Au2GeTe3 (Cmc21)

Au2GeTe3 was built from Au2SiS3 (Cmc21) by replacing S by Te, then replacing Si by Ge.

Method
Structure relaxed by r2SCAN+D3(BJ) in our DFT code. Relaxed separately: rVV10 (our DFT code) and the hybrid HSE06+D3(BJ) (our DFT code).

Computing times, on virtual CPUs of a shared AMD EPYC server
Method | k-points | One run
r2SCAN+D3(BJ) (our DFT code) | 4×4×4 | 1.7 min on 1 CPU
rVV10 (our DFT code) | 4×4×4 | 90 s on 1 CPU
HSE06+D3(BJ) (our DFT code) | 4×4×4 | 2.4 min on 6 CPUs
One run is the wall time to compute the 12-atom cell from scratch, at fixed geometry with those k-points, plus any analysis of its bands, orbitals and charges, which differs between methods.

An atom moved by 1.4 Å as the cell relaxed, so its bonds may not be those that it was built with. The cell's proportions changed by 22% as it relaxed. HSE06+D3(BJ) (our DFT code): In tests on layered crystals, this functional made a layer's own lattice about 1% too small, and put the layers about 3% too close. HSE06+D3(BJ) tends to make a metal's bands too wide and its moments too large, so a GGA is often nearer to measurement. The density of states is a broadened average over interpolated bands, and can be 20% or more from the value at the Fermi level itself.

Properties
Property | r2SCAN+D3(BJ) | rVV10 | HSE06+D3(BJ)
Formation energy (eV/atom) | 0.026 | 0.037 | 0.045
Volume per atom (Å³) | 29.91 | 32.10 | 28.84
Density of states within 0.4 eV of E_F (states/eV per atom) | 0.25 | 0.46 | n/a
Highest phonon at Γ (cm⁻¹) | 219 | 192 | 245

It has no band gap in r2SCAN+D3(BJ), and the states at the Fermi level are mainly Te p. Local-orbital vdW-DF-cx in the program SIESTA disagrees on the formation energy, giving 0.199 eV/atom.

Stability
At 0 K, r2SCAN+D3(BJ) finds a vibration that is very soft or unstable. In r2SCAN+D3(BJ) it is unstable against its elements.

Structure
The crystal is orthorhombic (Cmc21). Its primitive cell in POSCAR format:
Au2GeTe3
1.0
6.5474 -3.7856 0
6.5474 3.7856 0
0 0 7.2395
Ge Te Au
2 6 4
Direct
0.6631 0.3369 0.3832
0.3369 0.6631 0.8832
0.6689 0.3311 0.7579
0.3311 0.6689 0.2579
0.993 0.3357 0.2819
0.007 0.6643 0.7819
0.6643 0.007 0.2819
0.3357 0.993 0.7819
0.9972 0.3317 0.9102
0.0028 0.6683 0.4102
0.6683 0.0028 0.9102
0.3317 0.9972 0.4102